Relaxed structures: CuSe

Biaxial strain was applied to CuSe in the (0001) plane. Positive strain is tensile. The atoms and the rest of the lattice relaxed, so that the only stress is the imposed one.

CuSe (P63/mmc), unstable to distortion according to a learned potential, relaxed in PBE (VASP):
{"group": "P6_3/mmc", "cell": {"a": 4.032, "c": 17.554}, "sites": [["Cu", "2d", "1/3", "2/3", 0.75], ["Cu", "4f", "1/3", "2/3", 0.1078], ["Se", "2c", "1/3", "2/3", 0.25], ["Se", "4e", 0, 0, 0.0693]]}

CuSe (P63/mmc), -1.5% biaxial strain in the (0001) plane, relaxed in PBE (VASP):
{"group": "P6_3/mmc", "cell": {"a": 3.972, "c": 17.666}, "sites": [["Cu", "2d", "1/3", "2/3", 0.75], ["Cu", "4f", "1/3", "2/3", 0.1088], ["Se", "2c", "1/3", "2/3", 0.25], ["Se", "4e", 0, 0, 0.0688]]}

CuSe (P63/mmc), +1.5% biaxial strain in the (0001) plane, relaxed in PBE (VASP):
{"group": "P6_3/mmc", "cell": {"a": 4.093, "c": 17.452}, "sites": [["Cu", "2d", "1/3", "2/3", 0.75], ["Cu", "4f", "1/3", "2/3", 0.1069], ["Se", "2c", "1/3", "2/3", 0.25], ["Se", "4e", 0, 0, 0.0697]]}

CuSe (P63/mmc), +3% biaxial strain in the (0001) plane, relaxed in PBE (VASP):
{"group": "P6_3/mmc", "cell": {"a": 4.153, "c": 17.358}, "sites": [["Cu", "2d", "1/3", "2/3", 0.75], ["Cu", "4f", "1/3", "2/3", 0.1063], ["Se", "2c", "1/3", "2/3", 0.25], ["Se", "4e", 0, 0, 0.0701]]}

CuSe (P63/mmc), +3% biaxial strain in the (0001) plane, other dimensions held, relaxed in PBE (VASP):
{"group": "P6_3/mmc", "cell": {"a": 4.153, "c": 17.555}, "sites": [["Cu", "2d", "1/3", "2/3", 0.75], ["Cu", "4f", "1/3", "2/3", 0.1067], ["Se", "2c", "1/3", "2/3", 0.25], ["Se", "4e", 0, 0, 0.0696]]}
